V2W3MoAs6 (P3m1)

This crystal was derived from Ta2W3MoN6 (P3m1; itself made from WN by substitution) by replacing Ta by V, then replacing N by As.

The geometry is from PBE (VASP, 520 eV cutoff) under symmetry constraints. Values from the machine-learned potential SevenNet-l3i5 follow a separate relaxation.

Computing times, on virtual CPUs of a shared server
Method | k-points | One run
PBE (VASP) | 10×10×2 | 3.8 min on 8 CPUs
SevenNet-l3i5 | n/a | under 1 s on 1 CPU
One run is the wall time to compute the 12-atom cell from scratch, at fixed geometry with those k-points, plus any analysis of its bands, orbitals and charges, which differs between methods.

The cell's proportions changed by 44% as it relaxed. A machine-learned potential finds that this structure, once disturbed, distorts and gains at least 78 meV per atom. The density of states is a broadened average over interpolated bands, and can be 20% or more from the value at the Fermi level itself. The spins were started parallel, and another order may lie lower.

The crystal is trigonal, P3m1 (No. 156), with a = 3.010 Å, c = 26.441 Å. Its sites are As 1b (1/3, 2/3, 0.0168), 1c (2/3, 1/3, 0.1812), 1b (1/3, 2/3, 0.3450), 1c (2/3, 1/3, 0.5134), 1b (1/3, 2/3, 0.6819), 1c (2/3, 1/3, 0.8484); Mo 1b (1/3, 2/3, 0.7788); V 1b (1/3, 2/3, 0.1112), 1c (2/3, 1/3, 0.2759); W 1b (1/3, 2/3, 0.4422), 1c (2/3, 1/3, 0.6101), 1c (2/3, 1/3, 0.9452).

Property | Method and value
Formation energy (eV/atom) | PBE gives 0.323, SevenNet-l3i5 gives 0.079
Spin moment per atom (μB) | PBE gives 0.25
Volume per atom (Å³) | PBE gives 17.28, SevenNet-l3i5 gives 17.52
Bulk modulus (GPa) | SevenNet-l3i5 gives 153
Density of states within 0.4 eV of E_F (states/eV per atom) | PBE gives 1.03

It has no band gap in PBE, and the states at the Fermi level are mainly W d and V d.

At 0 K, SevenNet-l3i5 finds no imaginary vibration in a supercell of 48 atoms. In PBE it is unstable against its elements.